Crystal record: Cu2CrAlO4 (C2/m)

Cu2CrAlO4 was modelled from Cu2CrGaO4 (P-3m1) by replacing Ga by Al.

We optimised the atoms and lattice with plane-wave PBEsol in our DFT code, keeping the symmetry. We then ran the hybrid HSE06 (VASP) on the result. For comparison we relaxed it with the machine-learned potential PET-OMat-S and r2SCAN (our DFT code).

Computing times, on virtual CPUs of a shared AMD EPYC server
Method | k-points | One run
PBEsol (our DFT code) | 8×5×2 | 66 s on 1 CPU
r2SCAN (our DFT code) | 8×5×2 | 50 s on 1 CPU
mBEEF (VASP) | 8×5×2 | not given
HSE06 (VASP) | 5×3×1 | not given
HSEsol (VASP) | 5×3×1 | not given
PET-OMat-S | n/a | under 1 s on 1 CPU
PBEsol+DMFT (w2dynamics) | 14×14×4 | not given
One run is the wall time to compute the 16-atom cell from scratch, at fixed geometry with those k-points, plus any analysis of its bands, orbitals and charges, which differs between methods. DMFT's k-points and times are for primitive cells, which can have fewer atoms, and one run covers its bands and all the iterations of its loop.

The relaxed crystal lies within 0.1 Å of the higher symmetry P-3m1. In a test of crystals so near a higher symmetry, about one in twenty had stopped over 1 meV per atom short of its minimum. Bulk Cu2CrAlO4 was computed with one antiparallel order, which can lower its symmetry. At its relaxed geometry under PBEsol, the parallel order ends about 130 meV per magnetic atom higher, and no other order was tried.

Monoclinic, C2/m (No. 12), with a = 4.927 Å, b = 2.899 Å, c = 11.398 Å, β = 90.4°
O 4i (0.335, 0, 0.0842), 4i (0.336, 0, 0.4077)
Cr 2c (0, 0, 1/2)
Cu 4i (0.336, 0, 0.2470)
Al 2a (0, 0, 0)

Al has 6 O at 1.90 to 1.92 Å; Cr has 6 O at 1.96 to 1.97 Å.

Property | Method and value
Band gap (eV) | PBEsol gives 1.32, HSE06 gives 3.50, r2SCAN gives 2.10
Formation energy (eV/atom) | PBEsol gives −1.773, r2SCAN gives −2.017
Volume per atom (Å³) | PBEsol gives 10.18, PET-OMat-S gives 10.83, r2SCAN gives 10.33
Bulk modulus (GPa) | PBEsol gives 175, PET-OMat-S gives 161, r2SCAN gives 180
Harmonic-mean electron mass (m_e) | PBEsol gives 1.144, r2SCAN gives 0.892
Shear modulus (GPa) | PBEsol gives 69, PET-OMat-S gives 64, r2SCAN gives 73

In PBEsol the gap is indirect; the valence edge is mainly Cr d and Cu d. Dynamical mean-field theory (PBEsol+DMFT in w2dynamics; U = 5.7 eV and J = 0.7 eV on Cr d; a static U of 8 eV on O p) describes the paramagnet at 600 K. Such results depend on U and J, and a gap is typically 0.6 eV off. The paramagnet is an insulator, whose states are 3% Cr d just below the gap and 76% just above. It has a gap of about 1.8 eV and unscreened d moments of up to 2.9 μB.

A sample of this composition has been made, with a cell that fits R-3m (Barton et al., 2011).

At 0 K, PBEsol finds no imaginary vibration at the zone centre.